Relaxed structures: WMoO6

Hydrostatic pressure was applied to WMoO6. The atoms and the lattice relaxed at each pressure.

WMoO6 (P4/mmm), at 10 GPa, relaxed in r2SCAN (VASP):
{"group": "P4/mmm", "cell": {"a": 3.753, "c": 7.506}, "sites": [["Mo", "1b", 0, 0, 0.5], ["O", "2e", 0, 0.5, 0.5], ["O", "2f", 0, 0.5, 0], ["O", "2g", 0, 0, 0.2508], ["W", "1a", 0, 0, 0]]}
